Relaxed structures: V2Fe3Pt3

In V2Fe3Pt3, every V atom was replaced by Mn or Nb. Each began in the structure of V2Fe3Pt3, and the atoms and the lattice relaxed within its symmetry.

V2Fe3Pt3 (Pmmm), spin-polarized, relaxed in PBEsol (GPAW) (doubtful):
{"group": "Pmmm", "cell": {"a": 3.722, "b": 3.768, "c": 7.403}, "sites": [["Fe", "1b", 0.5, 0, 0], ["Fe", "1e", 0, 0.5, 0], ["Fe", "1g", 0, 0.5, 0.5], ["Pt", "1d", 0.5, 0, 0.5], ["Pt", "2t", 0.5, 0.5, 0.2424], ["V", "2q", 0, 0, 0.2312]]}

Nb2Fe3Pt3 (Pmmm), spin-polarized, relaxed in PBEsol (GPAW):
{"group": "Pmmm", "cell": {"a": 3.836, "b": 3.852, "c": 7.466}, "sites": [["Fe", "1b", 0.5, 0, 0], ["Fe", "1e", 0, 0.5, 0], ["Fe", "1g", 0, 0.5, 0.5], ["Nb", "2q", 0, 0, 0.2291], ["Pt", "1d", 0.5, 0, 0.5], ["Pt", "2t", 0.5, 0.5, 0.243]]}
